Orthorhombic TiNi2 from first principles

TiNi2 was derived from NbNi2 (Cmcm) by replacing Nb by Ti.

Method
Structure relaxed by r2SCAN in our DFT code. Relaxed separately: the hybrid HSE06 (our DFT code), PBEsol (our DFT code) and the machine-learned potential MACE-MPA-0.

Computing times, on virtual CPUs of a shared AMD EPYC server
Method | k-points | One run
r2SCAN (our DFT code) | 10×10×9 | 67 s on 1 CPU
PBEsol (our DFT code) | 10×10×9 | 46 s on 1 CPU
TASK (VASP) | 10×10×9 | not given
r2SCAN+rVV10 (our DFT code) | 10×10×9 | 48 s on 1 CPU
HSE06 (our DFT code) | 8×8×7 | 47 s on 4 CPUs
MACE-MPA-0 | n/a | under 1 s on 1 CPU
One run is the wall time to compute the 6-atom cell from scratch, at fixed geometry with those k-points, plus any analysis of its bands, orbitals and charges, which differs between methods.

The properties listed below are for a state with no moment on Ni. HSE06 tends to make a metal's bands too wide and its moments too large, so a GGA is often nearer to measurement. The density of states is a broadened average over interpolated bands, and can be 20% or more from the value at the Fermi level itself.

Structure
The crystal is orthorhombic, Cmcm (No. 63), with a = 7.743 Å, b = 4.459 Å, c = 4.208 Å. Its sites are Ni 8g (0.171, 0.319, 1/4); Ti 4c (0, 0.221, 3/4).

Stability
At 0 K, r2SCAN finds no imaginary vibration at the zone centre.

Properties
Property | r2SCAN | HSE06 | PBEsol | MACE-MPA-0
Formation energy (eV/atom) | −0.399 | −0.377 | −0.436 | −0.417
Volume per atom (Å³) | 12.11 | 12.11 | 11.95 | 12.42
Bulk modulus (GPa) | n/a | n/a | 193 | 156
Density of states within 0.4 eV of E_F (states/eV per atom) | 0.79 | 0.48 | 0.85 | n/a
Shear modulus (GPa) | n/a | n/a | 62 | 56
Debye temperature from elasticity (K) | n/a | n/a | 417 | 397

It has no band gap in r2SCAN, and the states at the Fermi level are mainly Ni d and Ti d. It has none in HSE06 either.